Relaxed structures: InGaTe2

Biaxial strain was applied to InGaTe2 in the (0001) plane. Positive strain is tensile. The atoms and the rest of the lattice relaxed, so that the only stress is the imposed one.

InGaTe2 (P3m1), relaxed in LDA (CP2K):
{"group": "P3m1", "cell": {"a": 4.154, "c": 16.933}, "sites": [["Ga", "1a", 0, 0, 0.5828], ["Ga", "1b", "1/3", "2/3", 0.9171], ["In", "1a", 0, 0, 0.4306], ["In", "1b", "1/3", "2/3", 0.0695], ["Te", "1b", "1/3", "2/3", 0.3456], ["Te", "1b", "1/3", "2/3", 0.6546], ["Te", "1c", "2/3", "1/3", 0.1547], ["Te", "1c", "2/3", "1/3", 0.8451]]}

InGaTe2 (P3m1), -2.4% biaxial strain in the (0001) plane, relaxed in r2SCAN+D3(BJ) (our DFT code):
{"group": "P3m1", "cell": {"a": 4.088, "c": 17.699}, "sites": [["Ga", "1a", 0, 0, 0.5797], ["Ga", "1b", "1/3", "2/3", 0.9203], ["In", "1a", 0, 0, 0.4328], ["In", "1b", "1/3", "2/3", 0.0672], ["Te", "1b", "1/3", "2/3", 0.3483], ["Te", "1b", "1/3", "2/3", 0.6506], ["Te", "1c", "2/3", "1/3", 0.1518], ["Te", "1c", "2/3", "1/3", 0.8494]]}

InGaTe2 (P3m1), -2.4% biaxial strain in the (0001) plane, relaxed in rVV10 (our DFT code):
{"group": "P3m1", "cell": {"a": 4.188, "c": 17.532}, "sites": [["Ga", "1a", 0, 0, 0.5818], ["Ga", "1b", "1/3", "2/3", 0.9183], ["In", "1a", 0, 0, 0.4304], ["In", "1b", "1/3", "2/3", 0.0696], ["Te", "1b", "1/3", "2/3", 0.3442], ["Te", "1b", "1/3", "2/3", 0.6546], ["Te", "1c", "2/3", "1/3", 0.156], ["Te", "1c", "2/3", "1/3", 0.8452]]}

InGaTe2 (P3m1), -2.4% biaxial strain in the (0001) plane, relaxed in HSE06+D3(BJ) (our DFT code):
{"group": "P3m1", "cell": {"a": 4.039, "c": 17.041}, "sites": [["Ga", "1a", 0, 0, 0.5819], ["Ga", "1b", "1/3", "2/3", 0.9182], ["In", "1a", 0, 0, 0.4302], ["In", "1b", "1/3", "2/3", 0.0698], ["Te", "1b", "1/3", "2/3", 0.3424], ["Te", "1b", "1/3", "2/3", 0.6556], ["Te", "1c", "2/3", "1/3", 0.1578], ["Te", "1c", "2/3", "1/3", 0.8442]]}

InGaTe2 (P3m1), -1.2% biaxial strain in the (0001) plane, relaxed in r2SCAN+D3(BJ) (our DFT code):
{"group": "P3m1", "cell": {"a": 4.138, "c": 17.561}, "sites": [["Ga", "1a", 0, 0, 0.5804], ["Ga", "1b", "1/3", "2/3", 0.9196], ["In", "1a", 0, 0, 0.4321], ["In", "1b", "1/3", "2/3", 0.0679], ["Te", "1b", "1/3", "2/3", 0.3485], ["Te", "1b", "1/3", "2/3", 0.6505], ["Te", "1c", "2/3", "1/3", 0.1515], ["Te", "1c", "2/3", "1/3", 0.8494]]}

InGaTe2 (P3m1), -1.2% biaxial strain in the (0001) plane, relaxed in rVV10 (our DFT code):
{"group": "P3m1", "cell": {"a": 4.24, "c": 17.346}, "sites": [["Ga", "1a", 0, 0, 0.5828], ["Ga", "1b", "1/3", "2/3", 0.9172], ["In", "1a", 0, 0, 0.4296], ["In", "1b", "1/3", "2/3", 0.0705], ["Te", "1b", "1/3", "2/3", 0.3441], ["Te", "1b", "1/3", "2/3", 0.6549], ["Te", "1c", "2/3", "1/3", 0.1562], ["Te", "1c", "2/3", "1/3", 0.8448]]}

InGaTe2 (P3m1), -1.2% biaxial strain in the (0001) plane, relaxed in HSE06+D3(BJ) (our DFT code):
{"group": "P3m1", "cell": {"a": 4.088, "c": 16.911}, "sites": [["Ga", "1a", 0, 0, 0.5825], ["Ga", "1b", "1/3", "2/3", 0.9175], ["In", "1a", 0, 0, 0.4295], ["In", "1b", "1/3", "2/3", 0.0705], ["Te", "1b", "1/3", "2/3", 0.3427], ["Te", "1b", "1/3", "2/3", 0.6554], ["Te", "1c", "2/3", "1/3", 0.1575], ["Te", "1c", "2/3", "1/3", 0.8443]]}

InGaTe2 (P3m1), +1.2% biaxial strain in the (0001) plane, relaxed in r2SCAN+D3(BJ) (our DFT code):
{"group": "P3m1", "cell": {"a": 4.239, "c": 17.271}, "sites": [["Ga", "1a", 0, 0, 0.5817], ["Ga", "1b", "1/3", "2/3", 0.9183], ["In", "1a", 0, 0, 0.4306], ["In", "1b", "1/3", "2/3", 0.0694], ["Te", "1b", "1/3", "2/3", 0.3489], ["Te", "1b", "1/3", "2/3", 0.6505], ["Te", "1c", "2/3", "1/3", 0.1512], ["Te", "1c", "2/3", "1/3", 0.8494]]}

InGaTe2 (P3m1), +1.2% biaxial strain in the (0001) plane, relaxed in rVV10 (our DFT code):
{"group": "P3m1", "cell": {"a": 4.343, "c": 17.03}, "sites": [["Ga", "1a", 0, 0, 0.5844], ["Ga", "1b", "1/3", "2/3", 0.9156], ["In", "1a", 0, 0, 0.4279], ["In", "1b", "1/3", "2/3", 0.0721], ["Te", "1b", "1/3", "2/3", 0.3443], ["Te", "1b", "1/3", "2/3", 0.6551], ["Te", "1c", "2/3", "1/3", 0.156], ["Te", "1c", "2/3", "1/3", 0.8445]]}

InGaTe2 (P3m1), +1.2% biaxial strain in the (0001) plane, relaxed in HSE06+D3(BJ) (our DFT code):
{"group": "P3m1", "cell": {"a": 4.188, "c": 16.641}, "sites": [["Ga", "1a", 0, 0, 0.5838], ["Ga", "1b", "1/3", "2/3", 0.9162], ["In", "1a", 0, 0, 0.428], ["In", "1b", "1/3", "2/3", 0.072], ["Te", "1b", "1/3", "2/3", 0.3433], ["Te", "1b", "1/3", "2/3", 0.6552], ["Te", "1c", "2/3", "1/3", 0.1569], ["Te", "1c", "2/3", "1/3", 0.8445]]}

InGaTe2 (P3m1), +2.4% biaxial strain in the (0001) plane, relaxed in r2SCAN+D3(BJ) (our DFT code):
{"group": "P3m1", "cell": {"a": 4.289, "c": 17.123}, "sites": [["Ga", "1a", 0, 0, 0.5824], ["Ga", "1b", "1/3", "2/3", 0.9176], ["In", "1a", 0, 0, 0.4299], ["In", "1b", "1/3", "2/3", 0.0702], ["Te", "1b", "1/3", "2/3", 0.3492], ["Te", "1b", "1/3", "2/3", 0.6504], ["Te", "1c", "2/3", "1/3", 0.151], ["Te", "1c", "2/3", "1/3", 0.8494]]}

InGaTe2 (P3m1), +2.4% biaxial strain in the (0001) plane, relaxed in rVV10 (our DFT code):
{"group": "P3m1", "cell": {"a": 4.394, "c": 16.871}, "sites": [["Ga", "1a", 0, 0, 0.5853], ["Ga", "1b", "1/3", "2/3", 0.9147], ["In", "1a", 0, 0, 0.4271], ["In", "1b", "1/3", "2/3", 0.0729], ["Te", "1b", "1/3", "2/3", 0.3444], ["Te", "1b", "1/3", "2/3", 0.6553], ["Te", "1c", "2/3", "1/3", 0.156], ["Te", "1c", "2/3", "1/3", 0.8443]]}

InGaTe2 (P3m1), +2.4% biaxial strain in the (0001) plane, relaxed in HSE06+D3(BJ) (our DFT code):
{"group": "P3m1", "cell": {"a": 4.237, "c": 16.511}, "sites": [["Ga", "1a", 0, 0, 0.5844], ["Ga", "1b", "1/3", "2/3", 0.9156], ["In", "1a", 0, 0, 0.4272], ["In", "1b", "1/3", "2/3", 0.0728], ["Te", "1b", "1/3", "2/3", 0.3436], ["Te", "1b", "1/3", "2/3", 0.6551], ["Te", "1c", "2/3", "1/3", 0.1566], ["Te", "1c", "2/3", "1/3", 0.8448]]}

InGaTe2 (P3m1), +2.4% biaxial strain in the (0001) plane, relaxed in LDA (CP2K):
{"group": "P3m1", "cell": {"a": 4.254, "c": 16.57}, "sites": [["Ga", "1a", 0, 0, 0.5846], ["Ga", "1b", "1/3", "2/3", 0.9154], ["In", "1a", 0, 0, 0.4285], ["In", "1b", "1/3", "2/3", 0.0715], ["Te", "1b", "1/3", "2/3", 0.3452], ["Te", "1b", "1/3", "2/3", 0.655], ["Te", "1c", "2/3", "1/3", 0.155], ["Te", "1c", "2/3", "1/3", 0.8447]]}

InGaTe2 (P3m1), +2.4% biaxial strain in the (0001) plane, other dimensions held, relaxed in r2SCAN+D3(BJ) (our DFT code):
{"group": "P3m1", "cell": {"a": 4.289, "c": 17.421}, "sites": [["Ga", "1a", 0, 0, 0.5811], ["Ga", "1b", "1/3", "2/3", 0.9189], ["In", "1a", 0, 0, 0.4308], ["In", "1b", "1/3", "2/3", 0.0692], ["Te", "1b", "1/3", "2/3", 0.3512], ["Te", "1b", "1/3", "2/3", 0.6484], ["Te", "1c", "2/3", "1/3", 0.1489], ["Te", "1c", "2/3", "1/3", 0.8516]]}

InGaTe2 (P3m1), +2.4% biaxial strain in the (0001) plane, other dimensions held, relaxed in rVV10 (our DFT code):
{"group": "P3m1", "cell": {"a": 4.394, "c": 17.188}, "sites": [["Ga", "1a", 0, 0, 0.5839], ["Ga", "1b", "1/3", "2/3", 0.9161], ["In", "1a", 0, 0, 0.428], ["In", "1b", "1/3", "2/3", 0.072], ["Te", "1b", "1/3", "2/3", 0.3463], ["Te", "1b", "1/3", "2/3", 0.6533], ["Te", "1c", "2/3", "1/3", 0.1539], ["Te", "1c", "2/3", "1/3", 0.8465]]}

InGaTe2 (P3m1), +2.4% biaxial strain in the (0001) plane, other dimensions held, relaxed in HSE06+D3(BJ) (our DFT code):
{"group": "P3m1", "cell": {"a": 4.237, "c": 16.777}, "sites": [["Ga", "1a", 0, 0, 0.5832], ["Ga", "1b", "1/3", "2/3", 0.9168], ["In", "1a", 0, 0, 0.428], ["In", "1b", "1/3", "2/3", 0.072], ["Te", "1b", "1/3", "2/3", 0.3452], ["Te", "1b", "1/3", "2/3", 0.6532], ["Te", "1c", "2/3", "1/3", 0.1549], ["Te", "1c", "2/3", "1/3", 0.8467]]}
